Relaxed structures: RhCo2Ag

In RhCo2Ag, one Co atom in 18 (next to 9 Co and 3 Rh) was replaced by Ni or Zn. All runs used one cell of 36 atoms, in which the atoms and the lattice relaxed.

RhCo2Ag (P3m1), spin-polarized, relaxed in r2SCAN:
{"group": "P3m1", "cell": {"a": 2.669, "c": 8.63}, "sites": [["Ag", "1b", "1/3", "2/3", 0.3844], ["Co", "1b", "1/3", "2/3", 0.8647], ["Co", "1c", "2/3", "1/3", 0.6508], ["Rh", "1c", "2/3", "1/3", 0.1002]]}

Ni substituting for Co (next to 9 Co and 3 Rh) in RhCo2Ag (P3m1), 1 in 18, spin-polarized, relaxed in r2SCAN (doubtful: the cells may differ in a second way, such as a distortion that only some of them made, so their differences needn't come from the stated change):
{"group": "R3m", "cell": {"a": 8.025, "c": 25.828}, "sites": [["Ag", "3a", 0, 0, 0.2373], ["Ag", "3a", 0, 0, 0.5723], ["Ag", "3a", 0, 0, 0.9081], ["Ag", "18c", 0.0003, 0.3335, 0.2392], ["Co", "3a", 0, 0, 0.0648], ["Co", "3a", 0, 0, 0.734], ["Co", "9b", 0.1037, 0.5518, 0.662], ["Co", "9b", 0.1093, 0.2185, 0.3274], ["Co", "9b", 0.1093, 0.2186, 0.6618], ["Co", "18c", 0.0067, 0.3389, 0.3992], ["Ni", "3a", 0, 0, 0.4004], ["Rh", "9b", 0.1109, 0.5554, 0.8097], ["Rh", "9b", 0.111, 0.5555, 0.1446], ["Rh", "9b", 0.1111, 0.5555, 0.4787]]}

Ni substituting for Co (next to 9 Co and 3 Rh) in RhCo2Ag (P3m1), 1 in 18, spin-polarized, relaxed in PBEsol:
{"group": "R3m", "cell": {"a": 7.927, "c": 25.678}, "sites": [["Ag", "3a", 0, 0, 0.0937], ["Ag", "3a", 0, 0, 0.4274], ["Ag", "3a", 0, 0, 0.7609], ["Ag", "18c", 0, "1/3", 0.094], ["Co", "3a", 0, 0, 0.267], ["Co", "3a", 0, 0, 0.9339], ["Co", "9b", 0.2213, 0.1106, 0.3392], ["Co", "9b", 0.2216, 0.4432, 0.3393], ["Co", "9b", 0.2221, 0.4442, 0.6724], ["Co", "18c", 0.0012, 0.3344, 0.934], ["Ni", "3a", 0, 0, 0.6002], ["Rh", "9b", 0.2222, 0.1111, 0.8554], ["Rh", "9b", 0.2222, 0.4444, 0.1883], ["Rh", "9b", 0.2222, 0.1111, 0.1883]]}

Zn substituting for Co (next to 9 Co and 3 Rh) in RhCo2Ag (P3m1), 1 in 18, spin-polarized, relaxed in r2SCAN (doubtful: the cells may differ in a second way, such as a distortion that only some of them made, so their differences needn't come from the stated change):
{"group": "R3m", "cell": {"a": 8.064, "c": 25.794}, "sites": [["Ag", "3a", 0, 0, 0.2361], ["Ag", "3a", 0, 0, 0.5703], ["Ag", "3a", 0, 0, 0.9102], ["Ag", "18c", 0.0002, 0.3334, 0.2394], ["Co", "3a", 0, 0, 0.0642], ["Co", "3a", 0, 0, 0.7353], ["Co", "9b", 0.099, 0.5495, 0.6631], ["Co", "9b", 0.1057, 0.2114, 0.6611], ["Co", "9b", 0.1092, 0.5546, 0.9933], ["Co", "18c", 0.0045, 0.3215, 0.7325], ["Rh", "9b", 0.1086, 0.5543, 0.1447], ["Rh", "9b", 0.1099, 0.555, 0.8087], ["Rh", "9b", 0.1111, 0.2222, 0.8132], ["Zn", "3a", 0, 0, 0.4008]]}

Zn substituting for Co (next to 9 Co and 3 Rh) in RhCo2Ag (P3m1), 1 in 18, spin-polarized, relaxed in PBEsol:
{"group": "R3m", "cell": {"a": 7.944, "c": 25.697}, "sites": [["Ag", "3a", 0, 0, 0.093], ["Ag", "3a", 0, 0, 0.4286], ["Ag", "3a", 0, 0, 0.7601], ["Ag", "18c", 0, 0.3335, 0.4275], ["Co", "3a", 0, 0, 0.2668], ["Co", "3a", 0, 0, 0.9337], ["Co", "9b", 0.2172, 0.4345, 0.3397], ["Co", "9b", 0.219, 0.1095, 0.34], ["Co", "9b", 0.2222, 0.4443, 0.6719], ["Co", "18c", 0.008, 0.3355, 0.934], ["Rh", "9b", 0.2211, 0.4422, 0.188], ["Rh", "9b", 0.222, 0.4439, 0.5222], ["Rh", "9b", 0.2222, 0.4444, 0.8544], ["Zn", "3a", 0, 0, 0.6003]]}
